Relaxed structures: Cu5Si

In Cu5Si, every Si atom was replaced by Ga or Ge. Each began in the structure of Cu5Si, and the atoms and the lattice relaxed within its symmetry.

Cu5Si (Cmmm), relaxed in PBEsol (our DFT code):
{"group": "Cmmm", "cell": {"a": 3.596, "b": 10.576, "c": 3.61}, "sites": [["Cu", "2a", 0, 0, 0], ["Cu", "4i", 0, 0.3333, 0], ["Cu", "4j", 0, 0.1632, 0.5], ["Si", "2c", 0, 0.5, 0.5]]}

Cu5Si (Cmmm), relaxed in vdW-DF2 (VASP):
{"group": "Cmmm", "cell": {"a": 3.79, "b": 11.006, "c": 3.808}, "sites": [["Cu", "2a", 0, 0, 0], ["Cu", "4i", 0, 0.3329, 0], ["Cu", "4j", 0, 0.1627, 0.5], ["Si", "2c", 0, 0.5, 0.5]]}

Cu5Si (Cmmm), relaxed in r2SCAN+D3(BJ)-ATM (our DFT code):
{"group": "Cmmm", "cell": {"a": 3.601, "b": 10.528, "c": 3.614}, "sites": [["Cu", "2a", 0, 0, 0], ["Cu", "4i", 0, 0.3337, 0], ["Cu", "4j", 0, 0.1631, 0.5], ["Si", "2c", 0, 0.5, 0.5]]}

Cu5Si (Cmmm), relaxed in HSE06 (our DFT code):
{"group": "Cmmm", "cell": {"a": 3.72, "b": 10.327, "c": 3.745}, "sites": [["Cu", "2a", 0, 0, 0], ["Cu", "4i", 0, 0.3349, 0], ["Cu", "4j", 0, 0.1627, 0.5], ["Si", "2c", 0, 0.5, 0.5]]}

Cu5Si (Cmmm), relaxed in LDA (CP2K):
{"group": "Cmmm", "cell": {"a": 3.578, "b": 10.498, "c": 3.592}, "sites": [["Cu", "2a", 0, 0, 0], ["Cu", "4i", 0, 0.3331, 0], ["Cu", "4j", 0, 0.1632, 0.5], ["Si", "2c", 0, 0.5, 0.5]]}

Cu5Ga (Cmmm), relaxed in r2SCAN (our DFT code):
{"group": "Cmmm", "cell": {"a": 3.624, "b": 10.801, "c": 3.655}, "sites": [["Cu", "2a", 0, 0, 0], ["Cu", "4i", 0, 0.3307, 0], ["Cu", "4j", 0, 0.1671, 0.5], ["Ga", "2c", 0, 0.5, 0.5]]}

Cu5Ga (Cmmm), relaxed in vdW-DF2 (VASP):
{"group": "Cmmm", "cell": {"a": 3.818, "b": 11.321, "c": 3.829}, "sites": [["Cu", "2a", 0, 0, 0], ["Cu", "4i", 0, 0.3296, 0], ["Cu", "4j", 0, 0.1676, 0.5], ["Ga", "2c", 0, 0.5, 0.5]]}

Cu5Ga (Cmmm), relaxed in r2SCAN+D3(BJ)-ATM (our DFT code):
{"group": "Cmmm", "cell": {"a": 3.61, "b": 10.762, "c": 3.64}, "sites": [["Cu", "2a", 0, 0, 0], ["Cu", "4i", 0, 0.3308, 0], ["Cu", "4j", 0, 0.167, 0.5], ["Ga", "2c", 0, 0.5, 0.5]]}

Cu5Ga (Cmmm), relaxed in LDA (CP2K):
{"group": "Cmmm", "cell": {"a": 3.586, "b": 10.705, "c": 3.614}, "sites": [["Cu", "2a", 0, 0, 0], ["Cu", "4i", 0, 0.3307, 0], ["Cu", "4j", 0, 0.1668, 0.5], ["Ga", "2c", 0, 0.5, 0.5]]}

Cu5Ge (Cmmm), relaxed in vdW-DF2 (VASP):
{"group": "Cmmm", "cell": {"a": 3.868, "b": 11.304, "c": 3.861}, "sites": [["Cu", "2a", 0, 0, 0], ["Cu", "4i", 0, 0.3278, 0], ["Cu", "4j", 0, 0.1684, 0.5], ["Ge", "2c", 0, 0.5, 0.5]]}

Cu5Ge (Cmmm), relaxed in r2SCAN+D3(BJ)-ATM (our DFT code):
{"group": "Cmmm", "cell": {"a": 3.656, "b": 10.683, "c": 3.655}, "sites": [["Cu", "2a", 0, 0, 0], ["Cu", "4i", 0, 0.3303, 0], ["Cu", "4j", 0, 0.1665, 0.5], ["Ge", "2c", 0, 0.5, 0.5]]}

Cu5Ge (Cmmm), relaxed in HSE06 (our DFT code):
{"group": "Cmmm", "cell": {"a": 3.748, "b": 10.731, "c": 3.724}, "sites": [["Cu", "2a", 0, 0, 0], ["Cu", "4i", 0, 0.3315, 0], ["Cu", "4j", 0, 0.166, 0.5], ["Ge", "2c", 0, 0.5, 0.5]]}

Cu5Ge (Cmmm), relaxed in LDA (CP2K):
{"group": "Cmmm", "cell": {"a": 3.626, "b": 10.631, "c": 3.626}, "sites": [["Cu", "2a", 0, 0, 0], ["Cu", "4i", 0, 0.3302, 0], ["Cu", "4j", 0, 0.1662, 0.5], ["Ge", "2c", 0, 0.5, 0.5]]}

Cu5Ge (Cmmm), held on the lattice of Cu5Si, relaxed in r2SCAN (our DFT code):
{"group": "Cmmm", "cell": {"a": 3.615, "b": 10.564, "c": 3.629}, "sites": [["Cu", "2a", 0, 0, 0], ["Cu", "4i", 0, 0.3305, 0], ["Cu", "4j", 0, 0.1665, 0.5], ["Ge", "2c", 0, 0.5, 0.5]]}

Cu5Ge (Cmmm), held on the lattice of Cu5Si, relaxed in PBEsol (our DFT code):
{"group": "Cmmm", "cell": {"a": 3.596, "b": 10.577, "c": 3.609}, "sites": [["Cu", "2a", 0, 0, 0], ["Cu", "4i", 0, 0.3304, 0], ["Cu", "4j", 0, 0.1664, 0.5], ["Ge", "2c", 0, 0.5, 0.5]]}

Cu5Ge (Cmmm), held on the lattice of Cu5Si, relaxed in vdW-DF2 (VASP):
{"group": "Cmmm", "cell": {"a": 3.79, "b": 11.006, "c": 3.808}, "sites": [["Cu", "2a", 0, 0, 0], ["Cu", "4i", 0, 0.3288, 0], ["Cu", "4j", 0, 0.1677, 0.5], ["Ge", "2c", 0, 0.5, 0.5]]}

Cu5Ge (Cmmm), held on the lattice of Cu5Si, relaxed in r2SCAN+D3(BJ)-ATM (our DFT code):
{"group": "Cmmm", "cell": {"a": 3.601, "b": 10.526, "c": 3.615}, "sites": [["Cu", "2a", 0, 0, 0], ["Cu", "4i", 0, 0.3306, 0], ["Cu", "4j", 0, 0.1665, 0.5], ["Ge", "2c", 0, 0.5, 0.5]]}

Cu5Ge (Cmmm), held on the lattice of Cu5Si, relaxed in LDA (CP2K):
{"group": "Cmmm", "cell": {"a": 3.579, "b": 10.493, "c": 3.593}, "sites": [["Cu", "2a", 0, 0, 0], ["Cu", "4i", 0, 0.3305, 0], ["Cu", "4j", 0, 0.1662, 0.5], ["Ge", "2c", 0, 0.5, 0.5]]}
